Relaxed structures: HfO2

Films of HfO2 with (010) faces were cut to different thicknesses. Each has the bulk's composition, and bare surfaces. The in-plane lattice was held at the bulk's, and all atoms relaxed.

The (010) surface of HfO2 (Pca21), 5.0 Å film, relaxed in PBE (Quantum ESPRESSO):
12
Lattice="5.0853 0 0 0 5.2784 0 0 0 17.3613" pbc="T T F"
O 3.013 3.532 6.586
O 0.47 4.385 6.586
Hf 1.434 3.024 7.614
Hf 3.977 4.893 7.614
O 2.607 1.228 8.234
O 0.064 1.411 8.234
O 2.607 3.867 9.127
O 0.064 4.051 9.127
Hf 1.434 0.385 9.747
Hf 3.977 2.254 9.747
O 3.013 0.893 10.776
O 0.47 1.746 10.776

The (010) surface of HfO2 (Pca21), 10.1 Å film, relaxed in PBE (Quantum ESPRESSO):
24
Lattice="5.0853 0 0 0 5.2784 0 0 0 22.4092" pbc="T T F"
O 2.973 3.528 6.558
O 0.43 4.389 6.558
Hf 1.389 2.992 7.582
Hf 3.931 4.925 7.582
O 0.101 1.328 8.388
O 2.644 1.312 8.388
O 2.535 3.938 9.024
O 5.077 3.979 9.024
Hf 1.338 0.253 9.846
Hf 3.881 2.386 9.846
O 3.228 0.663 10.807
O 0.686 1.976 10.807
O 3.228 3.302 11.603
O 0.686 4.615 11.603
Hf 1.338 2.893 12.564
Hf 3.881 5.025 12.564
O 2.535 1.299 13.385
O 5.077 1.34 13.385
O 0.101 3.967 14.021
O 2.644 3.951 14.021
Hf 1.389 0.353 14.827
Hf 3.931 2.286 14.827
O 2.973 0.889 15.851
O 0.43 1.75 15.851

The (010) surface of HfO2 (Pca21), 15.1 Å film, relaxed in PBE (Quantum ESPRESSO):
36
Lattice="5.0853 0 0 0 5.2784 0 0 0 27.4571" pbc="T T F"
O 2.955 3.529 6.555
O 0.412 4.389 6.555
Hf 1.371 2.99 7.578
Hf 3.914 4.928 7.578
O 0.089 1.322 8.397
O 2.631 1.317 8.397
O 2.513 3.946 9.017
O 5.055 3.971 9.017
Hf 1.314 0.239 9.851
Hf 3.857 2.4 9.851
O 3.177 0.686 10.836
O 0.634 1.953 10.836
O 3.221 3.315 11.586
O 0.678 4.603 11.586
Hf 1.358 2.836 12.556
Hf 3.9 5.082 12.556
O 0.078 1.232 13.523
O 2.621 1.407 13.523
O 0.078 3.871 13.934
O 2.621 4.046 13.934
Hf 1.358 0.196 14.901
Hf 3.9 2.443 14.901
O 3.221 0.676 15.871
O 0.678 1.963 15.871
O 3.177 3.325 16.621
O 0.634 4.593 16.621
Hf 1.314 2.878 17.606
Hf 3.857 5.039 17.606
O 2.513 1.307 18.44
O 5.055 1.332 18.44
O 0.089 3.961 19.06
O 2.631 3.957 19.06
Hf 1.371 0.35 19.879
Hf 3.914 2.289 19.879
O 2.955 0.89 20.902
O 0.412 1.75 20.902
